Computed properties of HfZn3 (Pm-3m)

HfZn3 was modelled from TiRh3 (Pm-3m) by replacing Rh by Zn, then replacing Ti by Hf.

Method
PBEsol: plane-wave DFT (VASP), gave the structure
PET-OMAD-S: machine-learned potential, relaxed for itself
RPBE: plane-wave DFT (GPAW), relaxed for itself

Computing times, on virtual CPUs of a shared server
Method | k-points | One run
PBEsol (VASP) | 9×9×9 | not given
RPBE (GPAW) | 9×9×9 | 85 s on 2 CPUs
r2SCAN+rVV10 (VASP) | 9×9×9 | not given
PET-OMAD-S | n/a | under 1 s on 1 CPU
One run is the wall time to compute the 4-atom cell from scratch, at fixed geometry with those k-points, plus any analysis of its bands, orbitals and charges, which differs between methods.

The Fermi velocity is from interpolated bands, which at times puts it 10 to 20% too low. The density of states is a broadened average over interpolated bands, and can be 20% or more from the value at the Fermi level itself.

Structure
data_HfZn3
_symmetry_space_group_name_H-M 'Pm-3m'
_symmetry_Int_Tables_number 221
_cell_length_a 3.974
_cell_length_b 3.974
_cell_length_c 3.974
_cell_angle_alpha 90
_cell_angle_beta 90
_cell_angle_gamma 90
loop_
_atom_site_label
_atom_site_fract_x
_atom_site_fract_y
_atom_site_fract_z
Hf1 0 0 0
Zn1 0 0.5 0.5

Stability
At 0 K, PBEsol finds no imaginary vibration at the zone centre.

Properties
Property | PBEsol | PET-OMAD-S | RPBE
Formation energy (eV/atom) | −0.202 | −0.193 | −0.174
Volume per atom (Å³) | 15.69 | 15.85 | 16.99
Bulk modulus (GPa) | 116 | 75 | 93
Density of states at E_F (states/eV per atom) | 0.60 | n/a | 0.64
Shear modulus (GPa) | 49 | 51 | 40
Debye temperature from elasticity (K) | 296 | 299 | 270
Highest phonon at Γ (cm⁻¹) | 196 | 165 | 179
Mean Fermi velocity (10⁵ m/s) | 4.8 | n/a | 4.7

It has no band gap in PBEsol, and the states at the Fermi level are mainly Hf d and Zn p.